Relaxed structures: Ba2TiTaO6

Biaxial strain was applied to Ba2TiTaO6 in the (001) plane. Positive strain is tensile. The atoms and the rest of the lattice relaxed, so that the only stress is the imposed one.

Ba2TiTaO6 (P4/mmm), -1% biaxial strain in the (001) plane, relaxed in PBEsol (Quantum ESPRESSO):
{"group": "P4/mmm", "cell": {"a": 3.993, "c": 8.127}, "sites": [["Ba", "2h", 0.5, 0.5, 0.2367], ["O", "2e", 0, 0.5, 0.5], ["O", "2f", 0, 0.5, 0], ["O", "2g", 0, 0, 0.2524], ["Ta", "1b", 0, 0, 0.5], ["Ti", "1a", 0, 0, 0]]}

Ba2TiTaO6 (P4/mmm), -2% biaxial strain in the (001) plane, relaxed in PBEsol (Quantum ESPRESSO):
{"group": "P4/mmm", "cell": {"a": 3.952, "c": 8.183}, "sites": [["Ba", "2h", 0.5, 0.5, 0.2366], ["O", "2e", 0, 0.5, 0.5], ["O", "2f", 0, 0.5, 0], ["O", "2g", 0, 0, 0.2528], ["Ta", "1b", 0, 0, 0.5], ["Ti", "1a", 0, 0, 0]]}

Ba2TiTaO6 (P4/mmm), -3% biaxial strain in the (001) plane, relaxed in PBEsol (Quantum ESPRESSO):
{"group": "P4/mmm", "cell": {"a": 3.912, "c": 8.243}, "sites": [["Ba", "2h", 0.5, 0.5, 0.2365], ["O", "2e", 0, 0.5, 0.5], ["O", "2f", 0, 0.5, 0], ["O", "2g", 0, 0, 0.2533], ["Ta", "1b", 0, 0, 0.5], ["Ti", "1a", 0, 0, 0]]}

Ba2TiTaO6 (P4/mmm), -3% biaxial strain in the (001) plane, other dimensions held, relaxed in PBEsol (Quantum ESPRESSO):
{"group": "P4/mmm", "cell": {"a": 3.912, "c": 8.074}, "sites": [["Ba", "2h", 0.5, 0.5, 0.2372], ["O", "2e", 0, 0.5, 0.5], ["O", "2f", 0, 0.5, 0], ["O", "2g", 0, 0, 0.2514], ["Ta", "1b", 0, 0, 0.5], ["Ti", "1a", 0, 0, 0]]}
